Relaxed structures: TiIr3

In TiIr3, one Ti atom in 8 was replaced by Sc, Mo or W. All runs used one cell of 32 atoms, in which the atoms and the lattice relaxed.

TiIr3 (Pm-3m), relaxed in r2SCAN+SOC:
{"group": "Pm-3m", "cell": {"a": 3.851}, "sites": [["Ir", "3c", 0, 0.5, 0.5], ["Ti", "1a", 0, 0, 0]]}

Sc substituting for Ti in TiIr3 (Pm-3m), 1 in 8, relaxed in r2SCAN:
{"group": "Pm-3m", "cell": {"a": 7.719}, "sites": [["Ir", "12i", 0, 0.2533, 0.2533], ["Ir", "12j", 0.2505, 0.2505, 0.5], ["Sc", "1a", 0, 0, 0], ["Ti", "1b", 0.5, 0.5, 0.5], ["Ti", "3c", 0, 0.5, 0.5], ["Ti", "3d", 0, 0, 0.5]]}

Sc substituting for Ti in TiIr3 (Pm-3m), 1 in 8, relaxed in PBEsol:
{"group": "Pm-3m", "cell": {"a": 7.682}, "sites": [["Ir", "12i", 0, 0.2531, 0.2531], ["Ir", "12j", 0.2504, 0.2504, 0.5], ["Sc", "1a", 0, 0, 0], ["Ti", "1b", 0.5, 0.5, 0.5], ["Ti", "3c", 0, 0.5, 0.5], ["Ti", "3d", 0, 0, 0.5]]}

Sc substituting for Ti in TiIr3 (Pm-3m), 1 in 8, relaxed in r2SCAN+SOC:
{"group": "Pm-3m", "cell": {"a": 7.718}, "sites": [["Ir", "12i", 0, 0.2532, 0.2532], ["Ir", "12j", 0.2505, 0.2505, 0.5], ["Sc", "1a", 0, 0, 0], ["Ti", "1b", 0.5, 0.5, 0.5], ["Ti", "3c", 0, 0.5, 0.5], ["Ti", "3d", 0, 0, 0.5]]}

Mo substituting for Ti in TiIr3 (Pm-3m), 1 in 8, relaxed in r2SCAN:
{"group": "Pm-3m", "cell": {"a": 7.705}, "sites": [["Ir", "12i", 0, 0.2488, 0.2488], ["Ir", "12j", 0.2497, 0.2497, 0.5], ["Mo", "1a", 0, 0, 0], ["Ti", "1b", 0.5, 0.5, 0.5], ["Ti", "3c", 0, 0.5, 0.5], ["Ti", "3d", 0, 0, 0.5]]}

Mo substituting for Ti in TiIr3 (Pm-3m), 1 in 8, relaxed in PBEsol:
{"group": "Pm-3m", "cell": {"a": 7.67}, "sites": [["Ir", "12i", 0, 0.2489, 0.2489], ["Ir", "12j", 0.2498, 0.2498, 0.5], ["Mo", "1a", 0, 0, 0], ["Ti", "1b", 0.5, 0.5, 0.5], ["Ti", "3c", 0, 0.5, 0.5], ["Ti", "3d", 0, 0, 0.5]]}

Mo substituting for Ti in TiIr3 (Pm-3m), 1 in 8, relaxed in r2SCAN+SOC:
{"group": "Pm-3m", "cell": {"a": 7.704}, "sites": [["Ir", "12i", 0, 0.2489, 0.2489], ["Ir", "12j", 0.2497, 0.2497, 0.5], ["Mo", "1a", 0, 0, 0], ["Ti", "1b", 0.5, 0.5, 0.5], ["Ti", "3c", 0, 0.5, 0.5], ["Ti", "3d", 0, 0, 0.5]]}

W substituting for Ti in TiIr3 (Pm-3m), 1 in 8, relaxed in r2SCAN:
{"group": "Pm-3m", "cell": {"a": 7.706}, "sites": [["Ir", "12i", 0, 0.2489, 0.2489], ["Ir", "12j", 0.2497, 0.2497, 0.5], ["Ti", "1b", 0.5, 0.5, 0.5], ["Ti", "3c", 0, 0.5, 0.5], ["Ti", "3d", 0, 0, 0.5], ["W", "1a", 0, 0, 0]]}

W substituting for Ti in TiIr3 (Pm-3m), 1 in 8, relaxed in PBEsol:
{"group": "Pm-3m", "cell": {"a": 7.672}, "sites": [["Ir", "12i", 0, 0.2491, 0.2491], ["Ir", "12j", 0.2498, 0.2498, 0.5], ["Ti", "1b", 0.5, 0.5, 0.5], ["Ti", "3c", 0, 0.5, 0.5], ["Ti", "3d", 0, 0, 0.5], ["W", "1a", 0, 0, 0]]}

W substituting for Ti in TiIr3 (Pm-3m), 1 in 8, relaxed in r2SCAN+SOC:
{"group": "Pm-3m", "cell": {"a": 7.706}, "sites": [["Ir", "12i", 0, 0.249, 0.249], ["Ir", "12j", 0.2497, 0.2497, 0.5], ["Ti", "1b", 0.5, 0.5, 0.5], ["Ti", "3c", 0, 0.5, 0.5], ["Ti", "3d", 0, 0, 0.5], ["W", "1a", 0, 0, 0]]}
